Relaxed structures: La4Sc

Films of La4Sc with (110) faces were cut to different thicknesses. Each has the bulk's composition, and bare surfaces. Indices refer to the conventional cell of the ordered crystal (I4/mmm). On the cubic axes of the simpler crystal in which Sc and La aren't told apart, (110) is of the type {100}. The in-plane lattice was held at the bulk's, and all atoms relaxed.

La4Sc (I4/mmm), relaxed in r2SCAN+SOC:
{"group": "I4/mmm", "cell": {"a": 3.723, "c": 24.853}, "sites": [["La", "4e", 0, 0, 0.1945], ["La", "4e", 0, 0, 0.4089], ["Sc", "2a", 0, 0, 0]]}

The (110) surface of La4Sc (I4/mmm), 5.1 Å film, relaxed in r2SCAN:
10
Lattice="12.702 -0.0218 0 -1.0808 5.1491 0 0 0 15.5522" pbc="T T F"
La 2.338 0.491 6.468
La 7.334 1.54 6.518
La 4.287 3.588 6.518
La 9.283 4.637 6.468
Sc -0.54 2.575 6.874
Sc 0 0 8.678
La 4.827 1.013 9.034
La 6.794 4.114 9.034
La 9.824 2.062 9.084
La 1.797 3.065 9.084

The (110) surface of La4Sc (I4/mmm), 5.1 Å film, relaxed in PBEsol:
10
Lattice="12.4243 0.0002 0 -1.0486 4.9953 0 0 0 15.5522" pbc="T T F"
La 2.29 0.481 6.482
La 7.189 1.509 6.541
La 4.187 3.487 6.541
La 9.085 4.515 6.482
Sc -0.524 2.498 6.855
Sc 0 0 8.697
La 4.711 0.989 9.012
La 6.665 4.007 9.012
La 9.61 2.017 9.07
La 1.766 2.978 9.07

The (110) surface of La4Sc (I4/mmm), 5.1 Å film, relaxed in r2SCAN+SOC:
10
Lattice="12.7031 -0.0234 0 -1.0816 5.1527 0 0 0 15.5522" pbc="T T F"
La 2.336 0.49 6.468
La 7.334 1.539 6.516
La 4.287 3.59 6.516
La 9.285 4.639 6.468
Sc -0.541 2.576 6.874
Sc 0 0 8.678
La 4.828 1.013 9.036
La 6.793 4.116 9.036
La 9.826 2.063 9.085
La 1.795 3.067 9.085

The (110) surface of La4Sc (I4/mmm), 7.7 Å film, relaxed in r2SCAN:
15
Lattice="12.702 -0.0218 0 -1.0808 5.1491 0 0 0 18.1043" pbc="T T F"
La 2.242 0.471 6.58
La 7.315 1.535 6.619
La 4.306 3.592 6.619
La 9.379 4.657 6.58
Sc -0.54 2.575 7.088
Sc 0 0 9.052
La 4.8 1.007 9.052
La 9.731 2.043 9.052
La 1.89 3.085 9.052
La 6.822 4.12 9.052
Sc -0.54 2.575 11.016
La 2.242 0.471 11.525
La 7.315 1.535 11.485
La 4.306 3.592 11.485
La 9.379 4.657 11.525

The (110) surface of La4Sc (I4/mmm), 7.7 Å film, relaxed in PBEsol:
15
Lattice="12.4243 0.0002 0 -1.0486 4.9953 0 0 0 18.1043" pbc="T T F"
La 2.248 0.472 6.656
La 7.184 1.508 6.695
La 4.192 3.488 6.695
La 9.128 4.524 6.656
Sc -0.524 2.498 6.994
Sc 0 0 9.052
La 4.702 0.987 9.052
La 9.602 2.016 9.052
La 1.774 2.98 9.052
La 6.674 4.009 9.052
Sc -0.524 2.498 11.11
La 2.248 0.472 11.449
La 7.184 1.508 11.409
La 4.192 3.488 11.409
La 9.128 4.524 11.449

The (110) surface of La4Sc (I4/mmm), 7.7 Å film, relaxed in r2SCAN+SOC:
15
Lattice="12.7031 -0.0234 0 -1.0816 5.1527 0 0 0 18.1043" pbc="T T F"
La 2.239 0.47 6.576
La 7.316 1.536 6.611
La 4.306 3.594 6.611
La 9.382 4.659 6.576
Sc -0.541 2.576 7.086
Sc 0 0 9.052
La 4.8 1.008 9.052
La 9.732 2.043 9.052
La 1.89 3.087 9.052
La 6.822 4.122 9.052
Sc -0.541 2.576 11.018
La 2.239 0.47 11.529
La 7.316 1.536 11.493
La 4.306 3.594 11.493
La 9.382 4.659 11.529

The (110) surface of La4Sc (I4/mmm), 10.2 Å film, relaxed in r2SCAN:
20
Lattice="12.702 -0.0218 0 -1.0808 5.1491 0 0 0 20.6565" pbc="T T F"
La 7.399 1.553 6.298
La 4.222 3.574 6.298
La 2.088 0.438 6.532
La 9.534 4.689 6.532
Sc -0.54 2.575 7.306
La 4.881 1.025 8.838
La 6.74 4.103 8.838
La 9.639 2.023 9.039
La 1.982 3.104 9.039
Sc 0 0 9.227
Sc -0.54 2.575 11.429
La 2.523 0.53 11.617
La 9.099 4.598 11.617
La 7.28 1.528 11.818
La 4.341 3.599 11.818
Sc 0 0 13.351
La 10.074 2.115 14.125
La 1.547 3.013 14.125
La 4.763 1 14.358
La 6.858 4.128 14.358

The (110) surface of La4Sc (I4/mmm), 10.2 Å film, relaxed in PBEsol:
20
Lattice="12.4243 0.0002 0 -1.0486 4.9953 0 0 0 20.6565" pbc="T T F"
La 7.225 1.517 6.509
La 4.15 3.479 6.509
La 2.121 0.445 6.607
La 9.254 4.55 6.607
Sc -0.524 2.498 7.177
La 4.75 0.997 9.034
La 6.626 3.999 9.034
La 9.507 1.996 9.07
La 1.868 3 9.07
Sc 0 0 9.189
Sc -0.524 2.498 11.468
La 2.393 0.502 11.586
La 7.15 1.501 11.622
La 4.225 3.495 11.622
La 8.983 4.493 11.586
Sc 0 0 13.48
La 9.779 2.053 14.049
La 1.597 2.943 14.049
La 4.675 0.981 14.147
La 6.701 4.014 14.147

The (110) surface of La4Sc (I4/mmm), 10.2 Å film, relaxed in r2SCAN+SOC:
20
Lattice="12.7031 -0.0234 0 -1.0816 5.1527 0 0 0 20.6565" pbc="T T F"
La 7.401 1.554 6.296
La 4.221 3.576 6.296
La 2.089 0.438 6.531
La 9.533 4.691 6.531
Sc -0.541 2.576 7.298
La 4.882 1.025 8.839
La 6.739 4.104 8.839
La 9.642 2.024 9.04
La 1.979 3.105 9.04
Sc 0 0 9.224
Sc -0.541 2.576 11.432
La 2.52 0.529 11.617
La 9.102 4.6 11.617
La 7.28 1.528 11.817
La 4.341 3.601 11.817
Sc 0 0 13.359
La 10.074 2.115 14.125
La 1.548 3.015 14.125
La 4.761 0.999 14.36
La 6.86 4.13 14.36
